Relaxed structures: Mg6N2PSb

A uniaxial stress strained Mg6N2PSb along [110]. Positive strain is tensile. The atoms and the rest of the lattice relaxed, so that the only stress is the imposed one.

Mg6N2PSb (P4/mmm), -1.2% uniaxial strain along [110], relaxed in PBEsol (VASP):
{"group": "Cmmm", "cell": {"a": 5.932, "b": 6.012, "c": 8.524}, "sites": [["Mg", "2b", 0, 0.5, 0], ["Mg", "2c", 0, 0.5, 0.5], ["Mg", "8m", 0.25, 0.25, 0.2388], ["N", "4l", 0, 0.5, 0.2433], ["P", "2a", 0, 0, 0], ["Sb", "2d", 0, 0, 0.5]]}

Mg6N2PSb (P4/mmm), -2.4% uniaxial strain along [110], relaxed in PBEsol (VASP):
{"group": "Cmmm", "cell": {"a": 5.86, "b": 6.021, "c": 8.551}, "sites": [["Mg", "2b", 0, 0.5, 0], ["Mg", "2c", 0, 0.5, 0.5], ["Mg", "8m", 0.25, 0.25, 0.2387], ["N", "4l", 0, 0.5, 0.2431], ["P", "2a", 0, 0, 0], ["Sb", "2d", 0, 0, 0.5]]}

Mg6N2PSb (P4/mmm), -3.6% uniaxial strain along [110], relaxed in PBEsol (VASP):
{"group": "Cmmm", "cell": {"a": 5.788, "b": 6.031, "c": 8.579}, "sites": [["Mg", "2b", 0, 0.5, 0], ["Mg", "2c", 0, 0.5, 0.5], ["Mg", "8m", 0.25, 0.25, 0.2386], ["N", "4l", 0, 0.5, 0.2429], ["P", "2a", 0, 0, 0], ["Sb", "2d", 0, 0, 0.5]]}

Mg6N2PSb (P4/mmm), -3.6% uniaxial strain along [110], other dimensions held, relaxed in PBEsol (VASP):
{"group": "Cmmm", "cell": {"a": 5.788, "b": 6.004, "c": 8.498}, "sites": [["Mg", "2b", 0, 0.5, 0], ["Mg", "2c", 0, 0.5, 0.5], ["Mg", "8m", 0.25, 0.25, 0.2388], ["N", "4l", 0, 0.5, 0.2434], ["P", "2a", 0, 0, 0], ["Sb", "2d", 0, 0, 0.5]]}
